Monoclinic Mg4HgS4Te from first principles

This crystal was modelled from Cd4HgS4Te (Cm; itself made from CdS by substitution) by replacing Cd by Mg.

r2SCAN: meta-GGA DFT (VASP), gave the structure
PBEsol: plane-wave DFT (VASP), relaxed for itself
MACE-MPA-0: machine-learned potential, relaxed for itself

Computing times, on virtual CPUs of a shared Intel Xeon server
Method | k-points | One run
r2SCAN (VASP) | 7×7×7 | 4 min on 16 CPUs
PBEsol (VASP) | 7×7×7 | 3.2 min on 4 CPUs
MACE-MPA-0 | n/a | under 1 s on 1 CPU
One run is the wall time to compute the 10-atom cell from scratch, at fixed geometry with those k-points, plus any analysis of its bands, orbitals and charges, which differs between methods.

Spin-orbit coupling is left out of the properties listed below, though the crystal holds Hg and Te. The formation energy's elemental references include the S8 molecule.

The crystal is monoclinic, Cm (No. 8), with a = 13.710 Å, b = 4.160 Å, c = 10.132 Å, β = 120.4°. Its sites are S 2a (0.2051, 0, 0.5679), 2a (0.4071, 0, 0.3541), 2a (0.7844, 0, 0.9408), 2a (0.9900, 0, 0.7198); Mg 2a (0.1940, 0, 0.8035), 2a (0.3929, 0, 0.5888), 2a (0.6077, 0, 0.4363), 2a (0.8254, 0, 0.2058); Te 2a (0.6093, 0, 0.1639); Hg 2a (0.9840, 0, 0.9691). Hg has 2 S at 2.57 to 2.60 and 2 Te at 2.78 Å.

Band gap (eV): r2SCAN gives 1.50, PBEsol gives 1.02
Formation energy (eV/atom): r2SCAN gives −1.268, PBEsol gives −1.075, MACE-MPA-0 gives −1.079
Volume per atom (Å³): r2SCAN gives 24.92, PBEsol gives 24.70, MACE-MPA-0 gives 25.77
Harmonic-mean electron mass (m_e): r2SCAN gives 0.245, PBEsol gives 0.196
Harmonic-mean hole mass (m_e): r2SCAN gives 0.53

In r2SCAN the gap is indirect; the valence edge is mainly Te p.

At 0 K, MACE-MPA-0 finds no imaginary vibration in a supercell of 80 atoms.